Relaxed structures: Sc4RhPd2In

One point defect at a time was put into Sc4RhPd2In: In-on-Pd antisite; Pd-on-In antisite. The perfect cell has 32 atoms. Its lattice was held, and the atoms relaxed.

Sc4RhPd2In (R-3m), relaxed in r2SCAN+rVV10:
{"group": "R-3m", "cell": {"a": 4.712, "c": 23.027}, "sites": [["In", "3b", 0, 0, 0.5], ["Pd", "6c", 0, 0, 0.2449], ["Rh", "3a", 0, 0, 0], ["Sc", "6c", 0, 0, 0.1158], ["Sc", "6c", 0, 0, 0.3684]]}

A neutral In-on-Pd antisite in Sc4RhPd2In (R-3m), 32-atom cell, relaxed in r2SCAN:
{"group": "R3m", "cell": {"a": 9.46, "c": 23.117}, "sites": [["In", "3a", 0, 0, 0.2462], ["In", "3a", 0, 0, 0.498], ["In", "9b", 0.1692, 0.3383, 0.8336], ["Pd", "3a", 0, 0, 0.7509], ["Pd", "9b", 0.1679, 0.3359, 0.0915], ["Pd", "9b", 0.1696, 0.3392, 0.5785], ["Rh", "3a", 0, 0, 0.9974], ["Rh", "9b", 0.0019, 0.5009, 0.9993], ["Sc", "3a", 0, 0, 0.1106], ["Sc", "3a", 0, 0, 0.3725], ["Sc", "3a", 0, 0, 0.6311], ["Sc", "3a", 0, 0, 0.8813], ["Sc", "9b", 0.0026, 0.5013, 0.3685], ["Sc", "9b", 0.0061, 0.503, 0.6331], ["Sc", "9b", 0.1682, 0.3365, 0.4492], ["Sc", "9b", 0.1733, 0.3465, 0.217]]}

A neutral In-on-Pd antisite in Sc4RhPd2In (R-3m), 32-atom cell, relaxed in PBEsol:
{"group": "R3m", "cell": {"a": 9.376, "c": 22.927}, "sites": [["In", "3a", 0, 0, 0.2459], ["In", "3a", 0, 0, 0.4979], ["In", "9b", 0.1692, 0.3384, 0.8336], ["Pd", "3a", 0, 0, 0.7509], ["Pd", "9b", 0.1681, 0.3362, 0.0912], ["Pd", "9b", 0.1696, 0.3392, 0.5786], ["Rh", "3a", 0, 0, 0.9975], ["Rh", "9b", 0.0013, 0.5006, 0.9995], ["Sc", "3a", 0, 0, 0.1109], ["Sc", "3a", 0, 0, 0.3724], ["Sc", "3a", 0, 0, 0.631], ["Sc", "3a", 0, 0, 0.881], ["Sc", "9b", 0.0022, 0.5011, 0.3686], ["Sc", "9b", 0.0061, 0.503, 0.633], ["Sc", "9b", 0.1683, 0.3366, 0.4495], ["Sc", "9b", 0.1731, 0.3463, 0.2168]]}

A neutral In-on-Pd antisite in Sc4RhPd2In (R-3m), 32-atom cell, relaxed in r2SCAN+rVV10:
{"group": "R3m", "cell": {"a": 9.425, "c": 23.027}, "sites": [["In", "3a", 0, 0, 0.2464], ["In", "3a", 0, 0, 0.4981], ["In", "9b", 0.169, 0.3381, 0.8336], ["Pd", "3a", 0, 0, 0.7508], ["Pd", "9b", 0.1677, 0.3354, 0.0912], ["Pd", "9b", 0.1694, 0.3387, 0.5785], ["Rh", "3a", 0, 0, 0.9977], ["Rh", "9b", 0.0021, 0.5011, 0.9993], ["Sc", "3a", 0, 0, 0.1112], ["Sc", "3a", 0, 0, 0.3725], ["Sc", "3a", 0, 0, 0.631], ["Sc", "3a", 0, 0, 0.8812], ["Sc", "9b", 0.0024, 0.5012, 0.3686], ["Sc", "9b", 0.0061, 0.5031, 0.633], ["Sc", "9b", 0.1682, 0.3364, 0.4494], ["Sc", "9b", 0.1731, 0.3462, 0.2167]]}

A neutral Pd-on-In antisite in Sc4RhPd2In (R-3m), 32-atom cell, relaxed in r2SCAN:
{"group": "R-3m", "cell": {"a": 9.46, "c": 23.117}, "sites": [["In", "9d", 0, 0.5, 0.5], ["Pd", "3b", 0, 0, 0.5], ["Pd", "6c", 0, 0, 0.2475], ["Pd", "18h", 0.0053, 0.5026, 0.7524], ["Rh", "3a", 0, 0, 0], ["Rh", "9e", 0, 0.5, 0], ["Sc", "6c", 0, 0, 0.1162], ["Sc", "6c", 0, 0, 0.3709], ["Sc", "18h", 0.0032, 0.5016, 0.369], ["Sc", "18h", 0.0129, 0.5064, 0.1184]]}

A neutral Pd-on-In antisite in Sc4RhPd2In (R-3m), 32-atom cell, relaxed in PBEsol:
{"group": "R-3m", "cell": {"a": 9.376, "c": 22.927}, "sites": [["In", "9d", 0, 0.5, 0.5], ["Pd", "3b", 0, 0, 0.5], ["Pd", "6c", 0, 0, 0.2473], ["Pd", "18h", 0.0051, 0.5026, 0.7524], ["Rh", "3a", 0, 0, 0], ["Rh", "9e", 0, 0.5, 0], ["Sc", "6c", 0, 0, 0.1164], ["Sc", "6c", 0, 0, 0.371], ["Sc", "18h", 0.0031, 0.5015, 0.3691], ["Sc", "18h", 0.0126, 0.5063, 0.1186]]}

A neutral Pd-on-In antisite in Sc4RhPd2In (R-3m), 32-atom cell, relaxed in r2SCAN+rVV10:
{"group": "R-3m", "cell": {"a": 9.425, "c": 23.027}, "sites": [["In", "9d", 0, 0.5, 0.5], ["Pd", "3b", 0, 0, 0.5], ["Pd", "6c", 0, 0, 0.2475], ["Pd", "18h", 0.0051, 0.5025, 0.7523], ["Rh", "3a", 0, 0, 0], ["Rh", "9e", 0, 0.5, 0], ["Sc", "6c", 0, 0, 0.1164], ["Sc", "6c", 0, 0, 0.3711], ["Sc", "18h", 0.003, 0.5015, 0.3691], ["Sc", "18h", 0.0127, 0.5063, 0.1186]]}
